Relaxed structures: NaI

In NaI, one Na atom in 16 was replaced by Li or Ag. All runs used one cell of 32 atoms, in which the atoms and the lattice relaxed.

Li substituting for Na in NaI (Fm-3m), 1 in 16, relaxed in PBEsol (VASP):
{"group": "Im-3m", "cell": {"a": 12.758}, "sites": [["I", "8c", 0.25, 0.25, 0.25], ["I", "12d", 0, 0.25, 0.5], ["I", "12e", 0, 0, 0.2414], ["Li", "2a", 0, 0, 0], ["Na", "6b", 0, 0, 0.5], ["Na", "24h", 0, 0.2491, 0.2491]]}

Li substituting for Na in NaI (Fm-3m), 1 in 16, relaxed in LDA (SIESTA):
{"group": "Im-3m", "cell": {"a": 12.451}, "sites": [["I", "8c", 0.25, 0.25, 0.25], ["I", "12d", 0, 0.25, 0.5], ["I", "12e", 0, 0, 0.2415], ["Li", "2a", 0, 0, 0], ["Na", "6b", 0, 0, 0.5], ["Na", "24h", 0, 0.2492, 0.2492]]}

Ag substituting for Na in NaI (Fm-3m), 1 in 16, relaxed in PBEsol (VASP):
{"group": "Im-3m", "cell": {"a": 12.756}, "sites": [["Ag", "2a", 0, 0, 0], ["I", "8c", 0.25, 0.25, 0.25], ["I", "12d", 0, 0.25, 0.5], ["I", "12e", 0, 0, 0.2404], ["Na", "6b", 0, 0, 0.5], ["Na", "24h", 0, 0.249, 0.249]]}

Ag substituting for Na in NaI (Fm-3m), 1 in 16, relaxed in LDA (SIESTA):
{"group": "Im-3m", "cell": {"a": 12.452}, "sites": [["Ag", "2a", 0, 0, 0], ["I", "8c", 0.25, 0.25, 0.25], ["I", "12d", 0, 0.25, 0.5], ["I", "12e", 0, 0, 0.2409], ["Na", "6b", 0, 0, 0.5], ["Na", "24h", 0, 0.2493, 0.2493]]}
